Relaxed structures: TaS2

In TaS2, one Ta atom in 8 (site 1 of 2) was replaced by Pd, Lu or Pt. All runs used one cell of 24 atoms, in which the atoms and the lattice relaxed.

Pd substituting for Ta (site 1 of 2) in TaS2 (R3m), 1 in 8, relaxed in r2SCAN+D3(BJ):
24
Lattice="3.3652 5.8149 -0.0055 3.3659 -5.8153 -0.0009 0.0112 -3.8721 -11.8926" pbc="T T T"
Ta 4.972 -0.871 -11.854
S 5.176 -2.932 -10.544
S 3.352 -5.811 -10.396
S 3.351 -0.049 -10.381
S 1.819 -2.855 -10.321
S 3.332 -7.736 -7.478
S 1.663 -4.859 -7.478
S 4.993 -4.858 -7.479
S 3.33 -1.942 -7.431
Ta 3.328 -5.816 -5.919
Ta 1.592 -2.941 -5.927
Ta 5.069 -2.938 -5.935
Ta 3.33 0.062 -5.934
S 3.333 -1.938 -4.439
S 1.634 0.963 -4.382
S 5.024 0.958 -4.383
S 3.33 3.89 -4.382
S 1.813 -1.021 -1.581
S 3.339 -3.822 -1.519
S 3.337 1.942 -1.509
S 5.17 -0.935 -1.358
Ta 4.963 -3 -0.049
Pd 0.242 -0.001 -0.002
Ta 3.336 0 -0.007

Pd substituting for Ta (site 1 of 2) in TaS2 (R3m), 1 in 8, relaxed in rVV10:
24
Lattice="3.4118 5.8906 -0.0024 3.4128 -5.8911 -0.0069 0.0165 -3.9317 -11.9386" pbc="T T T"
Ta 5.039 -0.885 -11.889
S 5.251 -2.975 -10.577
S 3.41 -5.898 -10.424
S 3.407 -0.062 -10.396
S 1.872 -2.888 -10.333
S 3.376 -7.844 -7.529
S 1.681 -4.924 -7.523
S 5.062 -4.923 -7.528
S 3.374 -1.972 -7.48
Ta 5.132 -2.978 -5.961
Ta 3.373 0.049 -5.956
Ta 3.373 -5.898 -5.945
Ta 1.618 -2.979 -5.95
S 3.379 -1.971 -4.438
S 1.657 0.97 -4.381
S 5.089 0.965 -4.384
S 3.374 3.932 -4.378
S 3.389 -3.867 -1.554
S 1.86 -1.048 -1.617
S 3.388 1.97 -1.532
S 5.238 -0.951 -1.377
Ta 5.025 -3.046 -0.066
Pd 0.271 0 -0.004
Ta 3.372 0.001 -0.01

Pd substituting for Ta (site 1 of 2) in TaS2 (R3m), 1 in 8, relaxed in HSE06+D3(BJ):
24
Lattice="3.3123 5.7378 -0.0102 3.3124 -5.7379 -0.0049 0.0267 -3.8197 -11.403" pbc="T T T"
Ta 4.915 -0.827 -11.402
S 5.122 -2.887 -10.049
S 3.311 -5.722 -9.906
S 3.306 -0.087 -9.868
S 1.765 -2.857 -9.849
S 3.284 -7.625 -7.239
S 1.643 -4.797 -7.235
S 4.91 -4.794 -7.238
S 3.275 -1.918 -7.19
Ta 3.274 -5.742 -5.67
Ta 1.564 -2.906 -5.682
Ta 4.999 -2.895 -5.697
Ta 3.284 0.065 -5.691
S 3.289 -1.911 -4.203
S 4.952 0.945 -4.137
S 1.61 0.954 -4.139
S 3.287 3.841 -4.135
S 1.791 -0.99 -1.597
S 3.276 -3.746 -1.534
S 3.278 1.92 -1.527
S 5.129 -0.909 -1.376
Ta 4.898 -2.974 -0.031
Pd 0.227 -0.023 -0.005
Ta 3.334 0.005 -0.016

Lu substituting for Ta (site 1 of 2) in TaS2 (R3m), 1 in 8, relaxed in r2SCAN+D3(BJ):
{"group": "R3m", "cell": {"a": 6.795, "c": 35.639}, "sites": [["Lu", "3a", 0, 0, 0], ["S", "3a", 0, 0, 0.2912], ["S", "3a", 0, 0, 0.459], ["S", "3a", 0, 0, 0.5423], ["S", "3a", 0, 0, 0.7085], ["S", "9b", 0.0026, 0.5013, 0.5439], ["S", "9b", 0.0035, 0.5017, 0.4575], ["S", "9b", 0.0161, 0.5081, 0.2906], ["S", "9b", 0.1751, 0.3501, 0.0426], ["Ta", "3a", 0, 0, 0.8343], ["Ta", "9b", 0.0001, 0.5, 0.9999], ["Ta", "9b", 0.0114, 0.5057, 0.8341]]}

Lu substituting for Ta (site 1 of 2) in TaS2 (R3m), 1 in 8, relaxed in rVV10:
{"group": "R3m", "cell": {"a": 6.881, "c": 35.773}, "sites": [["Lu", "3a", 0, 0, 0], ["S", "3a", 0, 0, 0.2907], ["S", "3a", 0, 0, 0.4584], ["S", "3a", 0, 0, 0.543], ["S", "3a", 0, 0, 0.709], ["S", "9b", 0.0018, 0.5009, 0.5444], ["S", "9b", 0.0029, 0.5014, 0.4571], ["S", "9b", 0.016, 0.508, 0.2901], ["S", "9b", 0.175, 0.3501, 0.043], ["Ta", "3a", 0, 0, 0.8344], ["Ta", "9b", 0.0001, 0.5, 0.9998], ["Ta", "9b", 0.009, 0.5045, 0.8341]]}

Lu substituting for Ta (site 1 of 2) in TaS2 (R3m), 1 in 8, relaxed in HSE06+D3(BJ):
{"group": "R3m", "cell": {"a": 6.707, "c": 34.259}, "sites": [["Lu", "3a", 0, 0, 0.9999], ["S", "3a", 0, 0, 0.2892], ["S", "3a", 0, 0, 0.4577], ["S", "3a", 0, 0, 0.5438], ["S", "3a", 0, 0, 0.7103], ["S", "9b", 0.0034, 0.5017, 0.5458], ["S", "9b", 0.0048, 0.5024, 0.4559], ["S", "9b", 0.0169, 0.5085, 0.2885], ["S", "9b", 0.1755, 0.351, 0.0445], ["Ta", "3a", 0, 0, 0.8346], ["Ta", "9b", 0.0001, 0.5, 0.9998], ["Ta", "9b", 0.0125, 0.5063, 0.8342]]}

Pt substituting for Ta (site 1 of 2) in TaS2 (R3m), 1 in 8, relaxed in r2SCAN+D3(BJ):
24
Lattice="3.3575 5.7974 0.002 3.3574 -5.7974 -0.0058 0.0064 -3.8726 -11.8531" pbc="T T T"
Ta 1.619 -1.089 -11.851
S 5.193 -2.946 -10.525
S 3.318 -5.811 -10.354
S 3.337 0.003 -10.352
S 1.829 -2.865 -10.224
S 3.301 -7.718 -7.466
S 1.635 -4.849 -7.46
S 4.959 -4.846 -7.464
S 3.299 -1.938 -7.414
Ta 3.296 -5.805 -5.902
Ta 1.562 -2.939 -5.908
Ta 5.036 -2.935 -5.916
Ta 3.299 0.058 -5.91
S 3.301 -1.942 -4.413
S 4.987 0.948 -4.355
S 1.607 0.955 -4.359
S 3.298 3.87 -4.353
S 1.819 -1.001 -1.628
S 3.329 -3.867 -1.505
S 3.31 1.945 -1.506
S 5.184 -0.921 -1.332
Ta 1.611 -2.779 -0.004
Pt 0.275 0.004 -0.001
Ta 3.317 0.004 -0.003

Pt substituting for Ta (site 1 of 2) in TaS2 (R3m), 1 in 8, relaxed in rVV10:
24
Lattice="3.4045 5.8772 0.0031 3.4045 -5.8772 -0.0097 0.0116 -3.931 -11.9184" pbc="T T T"
Ta 5.041 -0.86 -11.913
S 5.266 -2.984 -10.577
S 3.374 -5.896 -10.399
S 3.388 -0.019 -10.387
S 1.881 -2.897 -10.257
S 3.347 -7.829 -7.523
S 1.655 -4.917 -7.515
S 5.029 -4.914 -7.521
S 3.345 -1.967 -7.47
Ta 5.102 -2.976 -5.951
Ta 3.343 -5.887 -5.936
Ta 1.589 -2.979 -5.939
Ta 3.344 0.051 -5.942
S 3.348 -1.973 -4.423
S 1.63 0.966 -4.368
S 5.054 0.957 -4.366
S 3.344 3.918 -4.362
S 1.865 -1.026 -1.663
S 3.374 -3.902 -1.54
S 3.359 1.973 -1.531
S 5.25 -0.941 -1.353
Ta 5.031 -3.066 -0.016
Pt 0.299 0.005 -0.003
Ta 3.361 0.005 -0.005

Pt substituting for Ta (site 1 of 2) in TaS2 (R3m), 1 in 8, relaxed in HSE06+D3(BJ):
24
Lattice="3.3034 5.7093 -0.0013 3.3042 -5.7098 -0.0036 0.0088 -3.8087 -11.3614" pbc="T T T"
Ta 1.611 -1.064 -11.343
S 5.125 -2.91 -10.021
S 3.258 -5.718 -9.857
S 3.29 0.033 -9.864
S 1.788 -2.826 -9.721
S 3.253 -7.597 -7.218
S 1.613 -4.776 -7.208
S 4.878 -4.773 -7.214
S 3.248 -1.907 -7.172
Ta 1.534 -2.894 -5.657
Ta 4.964 -2.887 -5.67
Ta 3.248 0.061 -5.662
Ta 3.244 -5.718 -5.646
S 3.251 -1.912 -4.161
S 1.584 0.947 -4.115
S 4.906 0.936 -4.106
S 3.248 3.811 -4.105
S 1.777 -0.976 -1.644
S 3.281 -3.829 -1.512
S 3.25 1.916 -1.525
S 5.113 -0.894 -1.351
Ta 1.6 -2.743 -0.028
Pt 0.247 0.006 -0.006
Ta 3.259 0.007 -0.007
